Relaxed structures: MgZnSe2

Films of MgZnSe2 with (11-20) faces were cut to different thicknesses. Each has the bulk's composition, and bare surfaces. The in-plane lattice was held at the bulk's, and all atoms relaxed.

The (11-20) surface of MgZnSe2 (P3m1), 4.1 Å film, relaxed in PBE (VASP):
8
Lattice="6.7873 0 0 0 7.1823 0 0 0 15.0733" pbc="T T F"
Se 4.414 6.002 6.26
Se 0.894 3.566 6.407
Mg 3.272 3.972 7.2
Zn 6.619 5.613 7.157
Mg 3.272 0.381 7.873
Zn 6.619 2.022 7.916
Se 0.894 7.157 8.666
Se 4.414 2.411 8.813
